Relaxed structures: PdSe2

Films of PdSe2 with (001) faces were cut to different thicknesses. Each has the bulk's composition, and bare surfaces. The in-plane lattice was held at the bulk's, and all atoms relaxed.

The (001) surface of PdSe2 (Pa-3), 6.3 Å film, relaxed in PBEsol:
12
Lattice="6.1514 0 0 0 6.1515 0 0 0 17.5937" pbc="T T F"
Se 0.771 2.31 6.481
Se 2.305 5.386 6.481
Pd 0.034 0.024 7.218
Pd 3.042 3.1 7.218
Se 3.79 0.742 7.693
Se 5.437 3.818 7.693
Se 0.714 0.742 9.901
Se 2.362 3.818 9.901
Pd 3.11 0.024 10.376
Pd 6.117 3.1 10.376
Se 3.847 2.31 11.112
Se 5.38 5.386 11.112

The (001) surface of PdSe2 (Pa-3), 6.3 Å film, relaxed in r2SCAN:
12
Lattice="6.2365 0 0 0 6.2363 0 0 0 17.5937" pbc="T T F"
Se 0.769 2.348 6.402
Se 2.349 5.466 6.402
Pd 0.018 0.009 7.041
Pd 3.1 3.127 7.041
Se 3.86 0.761 7.539
Se 5.495 3.879 7.539
Se 0.742 0.761 10.055
Se 2.377 3.879 10.055
Pd 3.136 0.009 10.553
Pd 6.218 3.127 10.553
Se 3.887 2.348 11.192
Se 5.468 5.466 11.192

The (001) surface of PdSe2 (Pa-3), 9.5 Å film, relaxed in PBEsol:
18
Lattice="6.1514 0 0 0 6.1515 0 0 0 20.7627" pbc="T T F"
Se 0.749 2.194 6.528
Se 2.327 5.27 6.528
Pd 3.032 2.97 7.291
Pd 0.043 6.046 7.291
Se 3.766 0.592 7.798
Se 5.461 3.667 7.798
Se 0.71 0.703 9.728
Se 2.366 3.779 9.728
Pd 3.076 0 10.381
Pd 0 3.076 10.381
Se 3.786 2.373 11.034
Se 5.441 5.449 11.034
Se 0.691 2.484 12.964
Se 2.385 5.56 12.964
Pd 6.108 0.105 13.472
Pd 3.119 3.181 13.472
Se 3.825 0.881 14.235
Se 5.402 3.957 14.235

The (001) surface of PdSe2 (Pa-3), 9.5 Å film, relaxed in r2SCAN:
18
Lattice="6.2365 0 0 0 6.2363 0 0 0 20.7627" pbc="T T F"
Se 0.748 2.273 6.434
Se 2.371 5.391 6.434
Pd 3.083 3.041 7.14
Pd 0.035 6.159 7.14
Se 3.823 0.637 7.646
Se 5.532 3.755 7.646
Se 0.713 0.714 9.759
Se 2.405 3.832 9.759
Pd 3.118 0 10.381
Pd 0 3.118 10.381
Se 3.832 2.404 11.004
Se 5.523 5.522 11.004
Se 0.705 2.482 13.116
Se 2.414 5.6 13.116
Pd 6.201 0.077 13.622
Pd 3.153 3.195 13.622
Se 3.866 0.845 14.328
Se 5.489 3.963 14.328

The (001) surface of PdSe2 (Pa-3), 12.7 Å film, relaxed in PBEsol:
24
Lattice="6.1514 0 0 0 6.1515 0 0 0 23.9317" pbc="T T F"
Se 0.759 2.243 6.551
Se 2.317 5.319 6.551
Pd 3.028 3.023 7.326
Pd 0.048 6.099 7.326
Se 3.774 0.652 7.811
Se 5.453 3.728 7.811
Se 0.69 0.775 9.753
Se 2.386 3.851 9.753
Pd 3.083 0.087 10.379
Pd 6.144 3.163 10.379
Se 3.78 2.447 11.112
Se 5.447 5.523 11.112
Se 0.704 2.447 12.82
Se 2.372 5.523 12.82
Pd 0.008 0.087 13.552
Pd 3.068 3.163 13.552
Se 3.766 0.775 14.179
Se 5.461 3.851 14.179
Se 0.699 0.652 16.121
Se 2.377 3.728 16.121
Pd 6.103 3.023 16.606
Pd 3.124 6.099 16.606
Se 3.835 2.243 17.381
Se 5.392 5.319 17.381

The (001) surface of PdSe2 (Pa-3), 12.7 Å film, relaxed in r2SCAN:
24
Lattice="6.2365 0 0 0 6.2363 0 0 0 23.9317" pbc="T T F"
Se 0.751 2.299 6.443
Se 2.367 5.417 6.443
Pd 3.077 3.065 7.168
Pd 0.042 6.183 7.168
Se 3.822 0.663 7.664
Se 5.533 3.782 7.664
Se 0.693 0.77 9.731
Se 2.425 3.889 9.731
Pd 3.119 0.07 10.36
Pd 0 3.188 10.36
Se 3.816 2.487 11.042
Se 5.538 5.605 11.042
Se 0.698 2.487 12.89
Se 2.42 5.605 12.89
Pd 0 0.07 13.571
Pd 3.118 3.188 13.571
Se 3.811 0.77 14.201
Se 5.543 3.889 14.201
Se 0.704 0.663 16.267
Se 2.415 3.782 16.267
Pd 6.195 3.065 16.763
Pd 3.16 6.183 16.763
Se 3.869 2.299 17.489
Se 5.485 5.417 17.489

The (001) surface of PdSe2 (Pa-3), 15.8 Å film, relaxed in PBEsol:
30
Lattice="6.1514 0 0 0 6.1515 0 0 0 27.1008" pbc="T T F"
Se 0.763 2.17 6.597
Se 2.313 5.246 6.597
Pd 3.026 2.955 7.386
Pd 0.05 6.031 7.386
Se 3.771 0.582 7.86
Se 5.456 3.658 7.86
Se 0.699 0.722 9.792
Se 2.377 3.798 9.792
Pd 3.084 0.033 10.416
Pd 6.143 3.108 10.416
Se 3.786 2.391 11.141
Se 5.441 5.467 11.141
Se 0.689 2.376 12.831
Se 2.387 5.451 12.831
Pd 0 0 13.55
Pd 3.076 3.076 13.55
Se 3.765 0.7 14.27
Se 5.462 3.776 14.27
Se 0.71 0.685 15.96
Se 2.366 3.761 15.96
Pd 0.009 3.043 16.684
Pd 3.067 6.119 16.684
Se 3.774 2.353 17.308
Se 5.453 5.429 17.308
Se 0.696 2.494 19.241
Se 2.38 5.569 19.241
Pd 6.102 0.12 19.715
Pd 3.126 3.196 19.715
Se 3.838 0.906 20.504
Se 5.389 3.981 20.504

The (001) surface of PdSe2 (Pa-3), 15.8 Å film, relaxed in r2SCAN:
30
Lattice="6.2365 0 0 0 6.2363 0 0 0 27.1008" pbc="T T F"
Se 0.751 2.245 6.444
Se 2.367 5.363 6.444
Pd 3.077 3.012 7.174
Pd 0.041 6.131 7.174
Se 3.821 0.611 7.666
Se 5.533 3.729 7.666
Se 0.698 0.728 9.733
Se 2.421 3.846 9.733
Pd 3.117 0.03 10.362
Pd 0.002 3.148 10.362
Se 3.818 2.444 11.04
Se 5.537 5.563 11.04
Se 0.682 2.426 12.863
Se 2.436 5.545 12.863
Pd 0 0 13.55
Pd 3.118 3.118 13.55
Se 3.8 0.692 14.238
Se 5.554 3.81 14.238
Se 0.7 0.674 16.061
Se 2.419 3.792 16.061
Pd 6.235 3.088 16.738
Pd 3.12 6.206 16.738
Se 3.816 2.39 17.368
Se 5.539 5.508 17.368
Se 0.703 2.507 19.435
Se 2.415 5.625 19.435
Pd 6.196 0.106 19.926
Pd 3.159 3.224 19.926
Se 3.87 0.874 20.657
Se 5.485 3.992 20.657
